Crystal record: IrNi4Zn5 (P4/mmm)

The starting structure is a calculated one from the Alexandria database (agm003644240).

Method
Our DFT code relaxed the cell in r2SCAN, with our DFT code's soft PAW datasets, plane waves to 500 eV, Gaussian smearing of 0.1 eV. That geometry also served for the hybrid HSE06 (our DFT code). A copy was also relaxed with PBEsol (our DFT code) and the machine-learned potential MACE-MPA-0.

Computing times, on virtual CPUs of a shared AMD EPYC server
Method | k-points | One run
r2SCAN (our DFT code) | 10×10×2 | 35 s on 1 CPU
PBEsol (our DFT code) | 10×10×2 | 29 s on 1 CPU
TM (VASP) | 10×10×2 | not given
LAK (VASP) | 10×10×2 | not given
HSE06 (our DFT code) | 10×10×2 | 60 s on 4 CPUs
HISS (our DFT code) | 10×10×2 | 62 s on 4 CPUs
MACE-MPA-0 | n/a | under 1 s on 1 CPU
PBEsol+DMFT (w2dynamics) | 12×12×2 | not given
One run is the wall time to compute the 10-atom cell from scratch, at fixed geometry with those k-points, plus any analysis of its bands, orbitals and charges, which differs between methods. DMFT's k-points and times are for primitive cells, which can have fewer atoms, and one run covers its bands and all the iterations of its loop.

The properties listed below are for a state with no moment on Ni. HSE06 tends to make a metal's bands too wide and its moments too large, so a GGA is often nearer to measurement. The density of states is a broadened average over interpolated bands, and can be 20% or more from the value at the Fermi level itself.

Structure
The crystal is tetragonal (P4/mmm). Its primitive cell in POSCAR format:
IrNi4Zn5
1.0
2.9236 0 0
0 2.9236 0
0 0 14.0162
Ni Zn Ir
4 5 1
Direct
0 0 0.2088
0 0 0.7912
0 0 0.4028
0 0 0.5972
0.5 0.5 0.5
0.5 0.5 0.11
0.5 0.5 0.89
0.5 0.5 0.3049
0.5 0.5 0.6951
0 0 0

Stability
At 0 K, PBEsol in the program Quantum ESPRESSO finds no imaginary vibration at the zone centre.

Properties
Formation energy (eV/atom): r2SCAN gives −0.236, PBEsol gives −0.237, MACE-MPA-0 gives −0.228
Volume per atom (Å³): r2SCAN gives 11.98, PBEsol gives 11.87, MACE-MPA-0 gives 12.49
Bulk modulus (GPa): PBEsol gives 183, MACE-MPA-0 gives 150
Density of states at E_F (states/eV per atom): r2SCAN gives 0.40, HSE06 gives 0.28, PBEsol gives 0.41
Highest phonon at Γ (cm⁻¹): PBEsol gives 249, MACE-MPA-0 gives 212

It has no band gap in r2SCAN. It has none in HSE06 or HISS either. Dynamical mean-field theory (PBEsol+DMFT in w2dynamics; U = 8.5 eV and J = 0.93 eV on Ni d) describes the paramagnet at 600 K. Such results depend on U and J. The paramagnet is a Fermi liquid. It has a mass enhancement of 1.2 and no large unscreened d moment.